Relaxed structures: K3HCl2

A uniaxial stress strained K3HCl2 along [11-20]. Positive strain is tensile. Indices refer to the conventional cell of the ordered crystal (P-3m1). On the cubic axes of the simpler crystal in which H and Cl aren't told apart, [11-20] is of the type <110>. The atoms and the rest of the lattice relaxed, so that the only stress is the imposed one.

K3HCl2 (P-3m1), relaxed in LDA (CP2K):
{"group": "P-3m1", "cell": {"a": 4.172, "c": 10.174}, "sites": [["Cl", "2d", "1/3", "2/3", 0.8213], ["H", "1b", 0, 0, 0.5], ["K", "1a", 0, 0, 0], ["K", "2d", "1/3", "2/3", 0.355]]}

K3HCl2 (P-3m1), -1.5% uniaxial strain along [11-20], relaxed in r2SCAN (our DFT code):
{"group": "C2/m", "cell": {"a": 7.51, "b": 4.254, "c": 10.679, "beta": 90.26}, "sites": [["Cl", "4i", 0.1678, 0.5, 0.8239], ["H", "2c", 0, 0, 0.5], ["K", "2a", 0, 0, 0], ["K", "4i", 0.1643, 0.5, 0.3523]]}

K3HCl2 (P-3m1), -1.5% uniaxial strain along [11-20], relaxed in PBEsol (our DFT code):
{"group": "C2/m", "cell": {"a": 7.447, "b": 4.218, "c": 10.587, "beta": 90.24}, "sites": [["Cl", "4i", 0.1678, 0.5, 0.8237], ["H", "2c", 0, 0, 0.5], ["K", "2a", 0, 0, 0], ["K", "4i", 0.1642, 0.5, 0.3522]]}

K3HCl2 (P-3m1), -1.5% uniaxial strain along [11-20], relaxed in LDA (CP2K):
{"group": "C2/m", "cell": {"a": 7.258, "b": 4.11, "c": 10.233, "beta": 90.27}, "sites": [["Cl", "4i", 0.168, 0.5, 0.8214], ["H", "2c", 0, 0, 0.5], ["K", "2a", 0, 0, 0], ["K", "4i", 0.1638, 0.5, 0.355]]}

K3HCl2 (P-3m1), -0.75% uniaxial strain along [11-20], relaxed in r2SCAN (our DFT code):
{"group": "C2/m", "cell": {"a": 7.495, "b": 4.287, "c": 10.653, "beta": 90.13}, "sites": [["Cl", "4i", 0.1672, 0.5, 0.8239], ["H", "2c", 0, 0, 0.5], ["K", "2a", 0, 0, 0], ["K", "4i", 0.1655, 0.5, 0.3522]]}

K3HCl2 (P-3m1), -0.75% uniaxial strain along [11-20], relaxed in PBEsol (our DFT code):
{"group": "C2/m", "cell": {"a": 7.432, "b": 4.25, "c": 10.562, "beta": 90.12}, "sites": [["Cl", "4i", 0.1673, 0.5, 0.8238], ["H", "2c", 0, 0, 0.5], ["K", "2a", 0, 0, 0], ["K", "4i", 0.1654, 0.5, 0.3522]]}

K3HCl2 (P-3m1), -0.75% uniaxial strain along [11-20], relaxed in LDA (CP2K):
{"group": "C2/m", "cell": {"a": 7.243, "b": 4.141, "c": 10.202, "beta": 90.13}, "sites": [["Cl", "4i", 0.1673, 0.5, 0.8214], ["H", "2c", 0, 0, 0.5], ["K", "2a", 0, 0, 0], ["K", "4i", 0.1652, 0.5, 0.355]]}

K3HCl2 (P-3m1), +0.75% uniaxial strain along [11-20], relaxed in r2SCAN (our DFT code):
{"group": "C2/m", "cell": {"a": 7.466, "b": 4.351, "c": 10.602, "beta": 90.12}, "sites": [["Cl", "4i", 0.1661, 0.5, 0.176], ["H", "2c", 0, 0, 0.5], ["K", "2a", 0, 0, 0], ["K", "4i", 0.1679, 0.5, 0.648]]}

K3HCl2 (P-3m1), +0.75% uniaxial strain along [11-20], relaxed in PBEsol (our DFT code):
{"group": "C2/m", "cell": {"a": 7.402, "b": 4.314, "c": 10.513, "beta": 90.11}, "sites": [["Cl", "4i", 0.1661, 0.5, 0.1762], ["H", "2c", 0, 0, 0.5], ["K", "2a", 0, 0, 0], ["K", "4i", 0.1679, 0.5, 0.6481]]}

K3HCl2 (P-3m1), +0.75% uniaxial strain along [11-20], relaxed in LDA (CP2K):
{"group": "C2/m", "cell": {"a": 7.211, "b": 4.204, "c": 10.14, "beta": 90.12}, "sites": [["Cl", "4i", 0.166, 0.5, 0.1787], ["H", "2c", 0, 0, 0.5], ["K", "2a", 0, 0, 0], ["K", "4i", 0.1682, 0.5, 0.645]]}

K3HCl2 (P-3m1), +1.5% uniaxial strain along [11-20], relaxed in r2SCAN (our DFT code):
{"group": "C2/m", "cell": {"a": 7.451, "b": 4.384, "c": 10.577, "beta": 90.24}, "sites": [["Cl", "4i", 0.1655, 0.5, 0.176], ["H", "2c", 0, 0, 0.5], ["K", "2a", 0, 0, 0], ["K", "4i", 0.169, 0.5, 0.6481]]}

K3HCl2 (P-3m1), +1.5% uniaxial strain along [11-20], relaxed in PBEsol (our DFT code):
{"group": "C2/m", "cell": {"a": 7.387, "b": 4.347, "c": 10.488, "beta": 90.22}, "sites": [["Cl", "4i", 0.1655, 0.5, 0.1761], ["H", "2c", 0, 0, 0.5], ["K", "2a", 0, 0, 0], ["K", "4i", 0.1692, 0.5, 0.6482]]}

K3HCl2 (P-3m1), +1.5% uniaxial strain along [11-20], relaxed in LDA (CP2K):
{"group": "C2/m", "cell": {"a": 7.196, "b": 4.235, "c": 10.109, "beta": 90.24}, "sites": [["Cl", "4i", 0.1653, 0.5, 0.1787], ["H", "2c", 0, 0, 0.5], ["K", "2a", 0, 0, 0], ["K", "4i", 0.1697, 0.5, 0.6451]]}

K3HCl2 (P-3m1), +1.5% uniaxial strain along [11-20], other dimensions held, relaxed in r2SCAN (our DFT code):
{"group": "C2/m", "cell": {"a": 7.481, "b": 4.384, "c": 10.627, "beta": 90.0}, "sites": [["Cl", "4i", 0.1655, 0.5, 0.1757], ["H", "2c", 0, 0, 0.5], ["K", "2a", 0, 0, 0], ["K", "4i", 0.169, 0.5, 0.6487]]}

K3HCl2 (P-3m1), +1.5% uniaxial strain along [11-20], other dimensions held, relaxed in PBEsol (our DFT code):
{"group": "C2/m", "cell": {"a": 7.417, "b": 4.347, "c": 10.537, "beta": 90.0}, "sites": [["Cl", "4i", 0.1655, 0.5, 0.1758], ["H", "2c", 0, 0, 0.5], ["K", "2a", 0, 0, 0], ["K", "4i", 0.1691, 0.5, 0.6487]]}

K3HCl2 (P-3m1), +1.5% uniaxial strain along [11-20], other dimensions held, relaxed in LDA (CP2K):
{"group": "C2/m", "cell": {"a": 7.227, "b": 4.235, "c": 10.171, "beta": 90.0}, "sites": [["Cl", "4i", 0.1652, 0.5, 0.1783], ["H", "2c", 0, 0, 0.5], ["K", "2a", 0, 0, 0], ["K", "4i", 0.1699, 0.5, 0.6458]]}
